Relaxed structures: Hf3Ti2N5

A uniaxial stress strained Hf3Ti2N5 along [0001]. Positive strain is tensile. Indices refer to the conventional cell of the ordered crystal (R-3m). On the cubic axes of the simpler crystal in which Ti and Hf aren't told apart, [0001] is of the type <111>. The atoms and the rest of the lattice relaxed, so that the only stress is the imposed one.

Hf3Ti2N5 (R-3m), relaxed in PBEsol (VASP):
{"group": "R-3m", "cell": {"a": 3.115, "c": 37.723}, "sites": [["Hf", "3a", 0, 0, 0], ["Hf", "6c", 0, 0, 0.2021], ["N", "3b", 0, 0, 0.5], ["N", "6c", 0, 0, 0.0976], ["N", "6c", 0, 0, 0.2993], ["Ti", "6c", 0, 0, 0.3995]]}

Hf3Ti2N5 (R-3m), -1% uniaxial strain along [0001], relaxed in PBEsol (VASP):
{"group": "R-3m", "cell": {"a": 3.125, "c": 37.345}, "sites": [["Hf", "3a", 0, 0, 0], ["Hf", "6c", 0, 0, 0.2021], ["N", "3b", 0, 0, 0.5], ["N", "6c", 0, 0, 0.0976], ["N", "6c", 0, 0, 0.2993], ["Ti", "6c", 0, 0, 0.3995]]}

Hf3Ti2N5 (R-3m), +1% uniaxial strain along [0001], relaxed in PBEsol (VASP):
{"group": "R-3m", "cell": {"a": 3.107, "c": 38.1}, "sites": [["Hf", "3a", 0, 0, 0], ["Hf", "6c", 0, 0, 0.202], ["N", "3b", 0, 0, 0.5], ["N", "6c", 0, 0, 0.0976], ["N", "6c", 0, 0, 0.2993], ["Ti", "6c", 0, 0, 0.3995]]}

Hf3Ti2N5 (R-3m), +2% uniaxial strain along [0001], relaxed in PBEsol (VASP):
{"group": "R-3m", "cell": {"a": 3.098, "c": 38.477}, "sites": [["Hf", "3a", 0, 0, 0], ["Hf", "6c", 0, 0, 0.202], ["N", "3b", 0, 0, 0.5], ["N", "6c", 0, 0, 0.0976], ["N", "6c", 0, 0, 0.2993], ["Ti", "6c", 0, 0, 0.3995]]}

Hf3Ti2N5 (R-3m), +2% uniaxial strain along [0001], other dimensions held, relaxed in PBEsol (VASP):
{"group": "R-3m", "cell": {"a": 3.115, "c": 38.477}, "sites": [["Hf", "3a", 0, 0, 0], ["Hf", "6c", 0, 0, 0.202], ["N", "3b", 0, 0, 0.5], ["N", "6c", 0, 0, 0.0977], ["N", "6c", 0, 0, 0.2994], ["Ti", "6c", 0, 0, 0.3995]]}
